Crystal record: NiSbS3 (C2/m)

NiSbS3 was derived from NiPS3 (C2/m) by replacing P by Sb.

How was it computed?
VASP relaxed the cell in rev-vdW-DF2, with PBE PAW potentials (S, Ni, Sb), a 450 eV cutoff, Gaussian smearing of 0.1 eV.

Computing times, on virtual CPUs of a shared server
Method | k-points | One run
rev-vdW-DF2 (VASP) | 6×6×5 | 2.1 min on 4 CPUs
r2SCAN+rVV10 (VASP) | 6×6×5 | 9.7 min on 6 CPUs
One run is the wall time to compute the 10-atom cell from scratch, at fixed geometry with those k-points, plus any analysis of its bands, orbitals and charges, which differs between methods.

The cell's proportions changed by 32% as it relaxed. A machine-learned potential finds that this structure, once disturbed, distorts and gains at least 21 meV per atom. The density of states is a broadened average over interpolated bands, and can be 20% or more from the value at the Fermi level itself. The properties listed below are for a state with no moment on Ni. The formation energy's elemental references include the S8 molecule.

Where are the atoms?
data_NiSbS3
_symmetry_space_group_name_H-M 'C2/m'
_symmetry_Int_Tables_number 12
_cell_length_a 6.648
_cell_length_b 10.601
_cell_length_c 5.991
_cell_angle_alpha 90
_cell_angle_beta 114.14
_cell_angle_gamma 90
loop_
_atom_site_label
_atom_site_fract_x
_atom_site_fract_y
_atom_site_fract_z
Sb1 0.1306 0 0.2778
S1 0.3105 0.2077 0.2419
S2 0.6715 0 0.2334
Ni1 0 0.3251 0

What does the calculation predict?
Formation energy (eV/atom): rev-vdW-DF2 gives −0.233
Volume per atom (Å³): rev-vdW-DF2 gives 19.26
Density of states at E_F (states/eV per atom): rev-vdW-DF2 gives 0.46

It has no band gap in rev-vdW-DF2, and the states at the Fermi level are mainly Ni d and S p.